Monoclinic TaPO from first principles

TaPO was modelled from TaNO (C2/m) by replacing N by P.

PBEsol: plane-wave DFT (VASP), gave the structure
SevenNet-l3i5: machine-learned potential, relaxed for itself

Computing times, on virtual CPUs of a shared server
Method | k-points | One run
PBEsol (VASP) | 9×9×6 | 3.5 min on 12 CPUs
SevenNet-l3i5 | n/a | under 1 s on 1 CPU
One run is the wall time to compute the 12-atom cell from scratch, at fixed geometry with those k-points, plus any analysis of its bands, orbitals and charges, which differs between methods.

An atom moved by 1.0 Å as the cell relaxed, so its bonds may not be those that it was built with. The cell's proportions changed by 34% as it relaxed. The density of states is a broadened average over interpolated bands, and can be 20% or more from the value at the Fermi level itself. The formation energy's elemental references include orthorhombic P.

Method | Formation energy (eV/atom) | Volume per atom (Å³) | Bulk modulus (GPa) | Density of states within 0.4 eV of E_F (states/eV per atom)
PBEsol | −1.273 | 19.01 | n/a | 0.33
SevenNet-l3i5 | −1.331 | 19.23 | 110 | n/a

It has no band gap in PBEsol, and the states at the Fermi level are mainly Ta d.

At 0 K, SevenNet-l3i5 finds it unstable, with imaginary vibration in a supercell of 24 atoms (down to 45i cm⁻¹).

The crystal is monoclinic, C2/m (No. 12), with a = 17.350 Å, b = 3.829 Å, c = 7.410 Å, β = 112.1°. Its sites are P 4i (0.7144, 0, 0.160), 4i (0.4259, 0, 0.117); O 4i (0.3672, 0, 0.479), 4i (0.0818, 0, 0.229); Ta 4i (0.5767, 0, 0.240), 4i (0.3073, 0, 0.209).